Relaxed structures: VRh

Films of VRh with (100) faces were cut to different thicknesses. Each has the bulk's composition, and bare surfaces. The in-plane lattice was held at the bulk's, and all atoms relaxed.

The (100) surface of VRh (Cmmm), 8.6 Å film, relaxed in r2SCAN:
12
Lattice="2.7914 0 0 0 6.693 0 0 0 21.1173" pbc="T T F"
V 0 3.346 6.62
Rh 1.396 1.517 7.643
Rh 1.396 5.176 7.643
V 0 3.346 8.842
V 0 0 9.347
Rh 1.396 1.882 10.559
Rh 1.396 4.811 10.559
V 0 0 11.771
V 0 3.346 12.275
Rh 1.396 1.517 13.474
Rh 1.396 5.176 13.474
V 0 3.346 14.498

The (100) surface of VRh (Cmmm), 8.6 Å film, relaxed in PBEsol:
12
Lattice="2.7572 0 0 0 6.6172 0 0 0 21.1173" pbc="T T F"
V 0 3.309 6.592
Rh 1.379 1.476 7.62
Rh 1.379 5.141 7.62
V 0 3.309 8.828
V 0 0 9.323
Rh 1.379 1.869 10.559
Rh 1.379 4.748 10.559
V 0 0 11.794
V 0 3.309 12.29
Rh 1.379 1.476 13.498
Rh 1.379 5.141 13.498
V 0 3.309 14.526

The (100) surface of VRh (Cmmm), 8.6 Å film, relaxed in r2SCAN+SOC:
12
Lattice="2.7916 0 0 0 6.6927 0 0 0 21.1173" pbc="T T F"
V 0 3.346 6.62
Rh 1.396 1.516 7.644
Rh 1.396 5.177 7.644
V 0 3.346 8.843
V 0 0 9.347
Rh 1.396 1.882 10.559
Rh 1.396 4.811 10.559
V 0 0 11.77
V 0 3.346 12.275
Rh 1.396 1.516 13.473
Rh 1.396 5.177 13.473
V 0 3.346 14.497

The (100) surface of VRh (Cmmm), 11.5 Å film, relaxed in r2SCAN:
16
Lattice="2.7914 0 0 0 6.693 0 0 0 24.0003" pbc="T T F"
V 0 3.346 6.623
Rh 1.396 1.514 7.66
Rh 1.396 5.179 7.66
V 0 3.346 8.849
V 0 0 9.355
Rh 1.396 1.904 10.569
Rh 1.396 4.789 10.569
V 0 0 11.731
V 0 3.346 12.27
Rh 1.396 1.442 13.431
Rh 1.396 5.251 13.431
V 0 3.346 14.645
V 0 0 15.152
Rh 1.396 1.833 16.34
Rh 1.396 4.86 16.34
V 0 0 17.377

The (100) surface of VRh (Cmmm), 11.5 Å film, relaxed in PBEsol:
16
Lattice="2.7572 0 0 0 6.6172 0 0 0 24.0003" pbc="T T F"
V 0 3.309 6.583
Rh 1.379 1.473 7.629
Rh 1.379 5.144 7.629
V 0 3.309 8.817
V 0 0 9.33
Rh 1.379 1.893 10.558
Rh 1.379 4.724 10.558
V 0 0 11.736
V 0 3.309 12.264
Rh 1.379 1.415 13.443
Rh 1.379 5.202 13.443
V 0 3.309 14.67
V 0 0 15.184
Rh 1.379 1.835 16.371
Rh 1.379 4.782 16.371
V 0 0 17.417

The (100) surface of VRh (Cmmm), 11.5 Å film, relaxed in r2SCAN+SOC:
16
Lattice="2.7916 0 0 0 6.6927 0 0 0 24.0003" pbc="T T F"
V 0 3.346 6.624
Rh 1.396 1.513 7.659
Rh 1.396 5.18 7.659
V 0 3.346 8.849
V 0 0 9.355
Rh 1.396 1.904 10.569
Rh 1.396 4.788 10.569
V 0 0 11.731
V 0 3.346 12.27
Rh 1.396 1.442 13.431
Rh 1.396 5.251 13.431
V 0 3.346 14.646
V 0 0 15.151
Rh 1.396 1.834 16.341
Rh 1.396 4.859 16.341
V 0 0 17.377

The (100) surface of VRh (Cmmm), 14.4 Å film, relaxed in r2SCAN:
20
Lattice="2.7914 0 0 0 6.693 0 0 0 26.8834" pbc="T T F"
V 0 3.346 6.631
Rh 1.396 1.518 7.679
Rh 1.396 5.174 7.679
V 0 3.346 8.86
V 0 0 9.359
Rh 1.396 1.899 10.582
Rh 1.396 4.794 10.582
V 0 0 11.726
V 0 3.346 12.271
Rh 1.396 1.432 13.442
Rh 1.396 5.261 13.442
V 0 3.346 14.613
V 0 0 15.157
Rh 1.396 1.899 16.301
Rh 1.396 4.794 16.301
V 0 0 17.525
V 0 3.346 18.023
Rh 1.396 1.518 19.205
Rh 1.396 5.174 19.205
V 0 3.346 20.253

The (100) surface of VRh (Cmmm), 14.4 Å film, relaxed in PBEsol:
20
Lattice="2.7572 0 0 0 6.6172 0 0 0 26.8834" pbc="T T F"
V 0 3.309 6.579
Rh 1.379 1.475 7.634
Rh 1.379 5.142 7.634
V 0 3.309 8.817
V 0 0 9.324
Rh 1.379 1.889 10.56
Rh 1.379 4.728 10.56
V 0 0 11.718
V 0 3.309 12.258
Rh 1.379 1.401 13.442
Rh 1.379 5.216 13.442
V 0 3.309 14.626
V 0 0 15.166
Rh 1.379 1.889 16.323
Rh 1.379 4.728 16.323
V 0 0 17.56
V 0 3.309 18.066
Rh 1.379 1.475 19.25
Rh 1.379 5.142 19.25
V 0 3.309 20.304

The (100) surface of VRh (Cmmm), 14.4 Å film, relaxed in r2SCAN+SOC:
20
Lattice="2.7916 0 0 0 6.6927 0 0 0 26.8834" pbc="T T F"
V 0 3.346 6.631
Rh 1.396 1.518 7.678
Rh 1.396 5.175 7.678
V 0 3.346 8.861
V 0 0 9.358
Rh 1.396 1.899 10.582
Rh 1.396 4.794 10.582
V 0 0 11.726
V 0 3.346 12.271
Rh 1.396 1.432 13.442
Rh 1.396 5.261 13.442
V 0 3.346 14.613
V 0 0 15.157
Rh 1.396 1.899 16.301
Rh 1.396 4.794 16.301
V 0 0 17.525
V 0 3.346 18.023
Rh 1.396 1.518 19.206
Rh 1.396 5.175 19.206
V 0 3.346 20.252

The (100) surface of VRh (Cmmm), 17.3 Å film, relaxed in r2SCAN:
24
Lattice="2.7914 0 0 0 6.693 0 0 0 29.7665" pbc="T T F"
V 0 3.346 6.64
Rh 1.396 1.521 7.69
Rh 1.396 5.172 7.69
V 0 3.346 8.871
V 0 0 9.363
Rh 1.396 1.896 10.595
Rh 1.396 4.797 10.595
V 0 0 11.733
V 0 3.346 12.277
Rh 1.396 1.436 13.451
Rh 1.396 5.257 13.451
V 0 3.346 14.612
V 0 0 15.154
Rh 1.396 1.91 16.316
Rh 1.396 4.783 16.316
V 0 0 17.49
V 0 3.346 18.033
Rh 1.396 1.45 19.171
Rh 1.396 5.243 19.171
V 0 3.346 20.403
V 0 0 20.895
Rh 1.396 1.825 22.077
Rh 1.396 4.868 22.077
V 0 0 23.126

The (100) surface of VRh (Cmmm), 17.3 Å film, relaxed in PBEsol:
24
Lattice="2.7572 0 0 0 6.6172 0 0 0 29.7665" pbc="T T F"
V 0 3.309 6.579
Rh 1.379 1.479 7.635
Rh 1.379 5.139 7.635
V 0 3.309 8.819
V 0 0 9.319
Rh 1.379 1.887 10.563
Rh 1.379 4.73 10.563
V 0 0 11.718
V 0 3.309 12.253
Rh 1.379 1.406 13.442
Rh 1.379 5.211 13.442
V 0 3.309 14.611
V 0 0 15.156
Rh 1.379 1.902 16.325
Rh 1.379 4.715 16.325
V 0 0 17.514
V 0 3.309 18.048
Rh 1.379 1.422 19.204
Rh 1.379 5.195 19.204
V 0 3.309 20.447
V 0 0 20.948
Rh 1.379 1.83 22.131
Rh 1.379 4.787 22.131
V 0 0 23.187

The (100) surface of VRh (Cmmm), 17.3 Å film, relaxed in r2SCAN+SOC:
24
Lattice="2.7916 0 0 0 6.6927 0 0 0 29.7665" pbc="T T F"
V 0 3.346 6.641
Rh 1.396 1.52 7.689
Rh 1.396 5.173 7.689
V 0 3.346 8.871
V 0 0 9.363
Rh 1.396 1.896 10.595
Rh 1.396 4.796 10.595
V 0 0 11.733
V 0 3.346 12.276
Rh 1.396 1.436 13.45
Rh 1.396 5.256 13.45
V 0 3.346 14.612
V 0 0 15.154
Rh 1.396 1.91 16.316
Rh 1.396 4.783 16.316
V 0 0 17.49
V 0 3.346 18.033
Rh 1.396 1.45 19.172
Rh 1.396 5.243 19.172
V 0 3.346 20.403
V 0 0 20.895
Rh 1.396 1.826 22.078
Rh 1.396 4.866 22.078
V 0 0 23.125
